Relaxed structures: Ga2PAs

In Ga2PAs, every P atom was replaced by N or Sb. Each began in the structure of Ga2PAs, and the atoms and the lattice relaxed within its symmetry.

Ga2PAs (P-4m2), relaxed in PBE (Quantum ESPRESSO):
{"group": "P-4m2", "cell": {"a": 3.981, "c": 11.252}, "sites": [["As", "2g", 0, 0.5, 0.1296], ["Ga", "1b", 0.5, 0.5, 0], ["Ga", "1c", 0.5, 0.5, 0.5], ["Ga", "2e", 0, 0, 0.2594], ["P", "2g", 0, 0.5, 0.6203]]}

Ga2PAs (P-4m2), relaxed in PBEsol (GPAW):
{"group": "P-4m2", "cell": {"a": 3.951, "c": 11.164}, "sites": [["As", "2g", 0, 0.5, 0.1292], ["Ga", "1b", 0.5, 0.5, 0], ["Ga", "1c", 0.5, 0.5, 0.5], ["Ga", "2e", 0, 0, 0.2586], ["P", "2g", 0, 0.5, 0.6207]]}

Ga2NAs (P-4m2), relaxed in PBE (Quantum ESPRESSO):
{"group": "P-4m2", "cell": {"a": 3.675, "c": 10.068}, "sites": [["As", "2g", 0, 0.5, 0.1528], ["Ga", "1b", 0.5, 0.5, 0], ["Ga", "1c", 0.5, 0.5, 0.5], ["Ga", "2e", 0, 0, 0.3072], ["N", "2g", 0, 0.5, 0.5925]]}

Ga2NAs (P-4m2), relaxed in PBEsol (GPAW):
{"group": "P-4m2", "cell": {"a": 3.659, "c": 9.943}, "sites": [["As", "2g", 0, 0.5, 0.1534], ["Ga", "1b", 0.5, 0.5, 0], ["Ga", "1c", 0.5, 0.5, 0.5], ["Ga", "2e", 0, 0, 0.3084], ["N", "2g", 0, 0.5, 0.5918]]}

Ga2SbAs (P-4m2), relaxed in PBE (Quantum ESPRESSO):
{"group": "P-4m2", "cell": {"a": 4.239, "c": 11.952}, "sites": [["As", "2g", 0, 0.5, 0.1162], ["Ga", "1b", 0.5, 0.5, 0], ["Ga", "1c", 0.5, 0.5, 0.5], ["Ga", "2e", 0, 0, 0.2325], ["Sb", "2g", 0, 0.5, 0.6335]]}
